Relaxed structures: Ce3InC

In Ce3InC, one In atom in 7 was replaced by Ge or Hg. All runs used one cell of 35 atoms, in which the atoms and the lattice relaxed.

Ce3InC (R-3m), spin-polarized, relaxed in PBEsol:
{"group": "R-3m", "cell": {"a": 6.942, "c": 8.5}, "sites": [["C", "3b", 0, 0, 0.5], ["Ce", "9e", 0, 0.5, 0], ["In", "3a", 0, 0, 0]]}

Ge substituting for In in Ce3InC (R-3m), 1 in 7, spin-polarized, relaxed in PBEsol:
{"group": "R-3", "cell": {"a": 18.307, "c": 8.471}, "sites": [["C", "3b", 0, 0, 0.5], ["C", "18f", 0.0476, 0.2383, 0.167], ["Ce", "9e", 0, 0.5, 0], ["Ce", "18f", 0.0234, 0.1164, 0.3266], ["Ce", "18f", 0.0235, 0.6189, 0.334], ["Ce", "18f", 0.0697, 0.8604, 0.0004], ["Ge", "3a", 0, 0, 0], ["In", "18f", 0.0482, 0.2385, 0.6651]]}

Hg substituting for In in Ce3InC (R-3m), 1 in 7, spin-polarized, relaxed in PBEsol:
{"group": "R-3", "cell": {"a": 18.347, "c": 8.489}, "sites": [["C", "3b", 0, 0, 0.5], ["C", "18f", 0.0476, 0.2379, 0.1666], ["Ce", "9e", 0, 0.5, 0], ["Ce", "18f", 0.0237, 0.6188, 0.3338], ["Ce", "18f", 0.0237, 0.1188, 0.3329], ["Ce", "18f", 0.0712, 0.8574, 0.0002], ["Hg", "3a", 0, 0, 0], ["In", "18f", 0.0477, 0.2381, 0.6662]]}
